CoAg2AuIn2 (P3m1)

This crystal was derived from NiAg2CuIn2 (P3m1; itself made from Cu2In by substitution) by replacing Ni by Co, then replacing Cu by Au.

r2SCAN: meta-GGA DFT (VASP), gave the structure
PBEsol: plane-wave DFT (VASP), relaxed for itself
PET-OMat-S: machine-learned potential, relaxed for itself

Computing times, on virtual CPUs of a shared Intel Xeon server
Method | k-points | One run
r2SCAN (VASP) | 10×10×7 | not given
r2SCAN (GPAW) | 10×10×7 | 9.9 min on 8 CPUs
PBEsol (VASP) | 10×10×7 | not given
MS-PBEl (VASP) | 10×10×7 | not given
PET-OMat-S | n/a | under 1 s on 1 CPU
PBEsol+DMFT (w2dynamics) | 10×10×8 | not given
One run is the wall time to compute the 6-atom cell from scratch, at fixed geometry with those k-points, plus any analysis of its bands, orbitals and charges, which differs between methods. DMFT's k-points and times are for primitive cells, which can have fewer atoms, and one run covers its bands and all the iterations of its loop.

A machine-learned potential finds that this structure, once disturbed, distorts and gains at least 10 meV per atom. r2SCAN tends to overstate a metal's moments. The density of states is a broadened average over interpolated bands, and can be 20% or more from the value at the Fermi level itself. The spins were started parallel, and another order may lie lower.

data_CoAg2AuIn2
_symmetry_space_group_name_H-M 'P3m1'
_symmetry_Int_Tables_number 156
_cell_length_a 4.638
_cell_length_b 4.638
_cell_length_c 5.771
_cell_angle_alpha 90
_cell_angle_beta 90
_cell_angle_gamma 120
loop_
_atom_site_label
_atom_site_fract_x
_atom_site_fract_y
_atom_site_fract_z
Co1 0.6667 0.3333 0.1734
Au1 0 0 0.4946
Ag1 0 0 0.0043
Ag2 0.3333 0.6667 0.8332
In1 0.6667 0.3333 0.6833
In2 0.3333 0.6667 0.3111

At 0 K, PET-OMat-S finds almost no stiffness against one strain. In r2SCAN it is unstable against its elements.

Method | Formation energy (eV/atom) | Spin moment per atom (μB) | Volume per atom (Å³) | Density of states at E_F (states/eV per atom)
r2SCAN | 0.044 | 0.31 | 17.92 | 0.28
PBEsol | 0.077 | 0.16 | 17.02 | 0.66
PET-OMat-S | 0.083 | n/a | 18.06 | n/a

It has no band gap in r2SCAN. Dynamical mean-field theory (PBEsol+DMFT in w2dynamics; U = 7.3 eV and J = 0.88 eV on Co d) describes the paramagnet at 600 K. Such results depend on U and J. The paramagnet is a metal whose quasiparticles are damped, so its mass enhancement is rough. It has a mass enhancement of 5.1 and unscreened d moments of up to 1.6 μB.